Relaxed structures: PdAu

The outermost plane of Pd on both faces of a (11-20) film of PdAu was replaced by Ni, Ag or Pt. The film has 10 atoms in its cell. They relaxed, at the in-plane lattice that an earlier step gave it.

A (11-20) film of PdAu, about 7 Å thick ({110} on the underlying cubic axes), relaxed in PBEsol (VASP):
10
Lattice="4.8515 -0.0001 0 -1.6393 4.6013 0 0 0 18.6402" pbc="T T F"
Au -0.82 2.301 6.534
Pd 2.426 0 6.642
Au 0 0 7.842
Pd 1.606 2.301 7.889
Pd 2.426 0 9.32
Au -0.82 2.301 9.32
Au 0 0 10.798
Pd 1.606 2.301 10.751
Pd 2.426 0 11.998
Au -0.82 2.301 12.106

A (11-20) film of PdAu, about 7 Å thick ({110} on the underlying cubic axes), with Ni for the outermost Pd, spin-polarized, relaxed in PBEsol (VASP):
10
Lattice="4.8515 -0.0001 0 -1.6393 4.6013 0 0 0 18.5722" pbc="T T F"
Au -0.82 2.301 6.499
Ni 2.426 0 6.829
Au 0 0 7.749
Pd 1.606 2.301 7.795
Pd 2.426 0 9.286
Au -0.82 2.301 9.286
Au 0 0 10.823
Pd 1.606 2.301 10.777
Ni 2.426 0 11.744
Au -0.82 2.301 12.073

A (11-20) film of PdAu, about 7 Å thick ({110} on the underlying cubic axes), with Ag for the outermost Pd, relaxed in PBEsol (VASP):
10
Lattice="4.8515 -0.0001 0 -1.6393 4.6013 0 0 0 18.5722" pbc="T T F"
Ag 2.426 0 6.446
Au -0.82 2.301 6.486
Au 0 0 7.803
Pd 1.606 2.301 7.85
Pd 2.426 0 9.286
Au -0.82 2.301 9.286
Pd 1.606 2.301 10.722
Au 0 0 10.769
Ag 2.426 0 12.126
Au -0.82 2.301 12.086

A (11-20) film of PdAu, about 7 Å thick ({110} on the underlying cubic axes), with Pt for the outermost Pd, relaxed in PBEsol (VASP):
10
Lattice="4.8515 -0.0001 0 -1.6393 4.6013 0 0 0 18.5722" pbc="T T F"
Au -0.82 2.301 6.46
Pt 2.426 0 6.66
Au 0 0 7.805
Pd 1.606 2.301 7.826
Pd 2.426 0 9.286
Au -0.82 2.301 9.286
Pd 1.606 2.301 10.747
Au 0 0 10.768
Pt 2.426 0 11.912
Au -0.82 2.301 12.112
